Crystal record: AlB3N3As (P-6m2)

The starting structure is that of BN (P6_3/mmc), with 1/4 of the B replaced by Al and 1/4 of the N replaced by As in one ordered arrangement.

The geometry is from r2SCAN+rVV10 (VASP, 520 eV cutoff) under symmetry constraints. Single-point runs followed with RPA@r2SCAN (VASP). Values from rev-vdW-DF2 (VASP) follow a separate relaxation.

Computing times, on virtual CPUs of a shared AMD EPYC server
Method | k-points | One run
r2SCAN+rVV10 (VASP) | 14×14×3 | not given
rev-vdW-DF2 (VASP) | 14×14×3 | not given
SCAN (GPAW) | 14×14×3 | 5.3 min on 6 CPUs
r2SCAN-L (VASP) | 14×14×3 | not given
RPA@r2SCAN (VASP) | n/a | not given
One run is the wall time to compute the 8-atom cell from scratch, at fixed geometry with those k-points, plus any analysis of its bands, orbitals and charges, which differs between methods. The RPA's time for a cell covers about twenty starts of its program, on the primitive cell and several k-meshes, which count as one run.

A machine-learned potential finds that this structure, once disturbed, distorts and gains at least 2523 meV per atom. The RPA's numerical error is about 5 meV per atom in a crystal with a clear gap and 15 in one without, or at times three times that, so it doesn't resolve smaller differences. Optical values are for the mean permittivity over polarisations, from direct transitions, broadened by 0.1 eV or more, and lack excitons, local fields and phonons. They have a k-mesh of their own (30×30×6), which can leave them a few per cent off. In tests on transparent crystals, the index at 589 nm was typically 11% too high in PBEsol and 6% too high in r2SCAN. In tests on known crystals, the index and extinction at 193 nm were typically 0.1 off, and at times 0.6.

The crystal is hexagonal (P-6m2). Its primitive cell in fractional coordinates:
a, b, c = 3.153, 3.153, 13.588 Å; α, β, γ = 90°, 90°, 120°
B 0 0 0.7389
B 0 0 0.5
B 0 0 0.2611
N 0.6667 0.3333 0.739
N 0.6667 0.3333 0.261
N 0.3333 0.6667 0.5
Al 0 0 0
As 0.3333 0.6667 0

Property | Method and value
Formation energy (eV/atom) | r2SCAN+rVV10 gives 1.794, rev-vdW-DF2 gives 1.785, RPA@r2SCAN gives 1.940
Volume per atom (Å³) | r2SCAN+rVV10 gives 14.62, rev-vdW-DF2 gives 14.54
Reflectance at 589 nm (%) | r2SCAN+rVV10 gives 24.6, rev-vdW-DF2 gives 27.6
Refractive index at 589 nm | r2SCAN+rVV10 gives 2.96, rev-vdW-DF2 gives 3.10
Extinction coefficient at 193 nm | r2SCAN+rVV10 gives 1.03, rev-vdW-DF2 gives 1.89

It has no band gap in r2SCAN+rVV10. LDA in the program GPAW disagrees on the volume per atom, giving 13.48 Å³. The tight-binding model GFN1-xTB has no result, as its cell changes shape by over a third as it relaxes.

In r2SCAN+rVV10 it is unstable against its elements.